Relaxed structures: RuCuAl

One point defect at a time was put into RuCuAl: Cu vacancy; Ru-on-Cu antisite. The perfect cell has 24 atoms. Its lattice was held, and the atoms relaxed.

A neutral Cu vacancy in RuCuAl (Fmmm), 24-atom cell, relaxed in PBEsol (Quantum ESPRESSO):
{"group": "I222", "cell": {"a": 7.646, "b": 8.954, "c": 9.271}, "sites": [["Al", "8k", 0.2382, 0.3971, 0.3859], ["Al", "8k", 0.2475, 0.3901, 0.8724], ["Cu", "2a", 0, 0, 0], ["Cu", "2c", 0, 0, 0.5], ["Cu", "2d", 0, 0.5, 0], ["Cu", "4i", 0, 0, 0.2487], ["Cu", "4j", 0, 0.5, 0.2582], ["Ru", "8k", 0.0933, 0.251, 0.6243], ["Ru", "8k", 0.1003, 0.2509, 0.1257]]}

A neutral Ru-on-Cu antisite in RuCuAl (Fmmm), 24-atom cell, relaxed in PBEsol (Quantum ESPRESSO):
{"group": "I222", "cell": {"a": 7.646, "b": 8.954, "c": 9.271}, "sites": [["Al", "8k", 0.2451, 0.1057, 0.8714], ["Al", "8k", 0.2498, 0.3902, 0.8788], ["Cu", "2a", 0, 0, 0], ["Cu", "2c", 0, 0, 0.5], ["Cu", "2d", 0, 0.5, 0], ["Cu", "4i", 0, 0, 0.2522], ["Cu", "4j", 0, 0.5, 0.2438], ["Ru", "2b", 0, 0.5, 0.5], ["Ru", "8k", 0.0918, 0.2537, 0.625], ["Ru", "8k", 0.0994, 0.248, 0.1267]]}
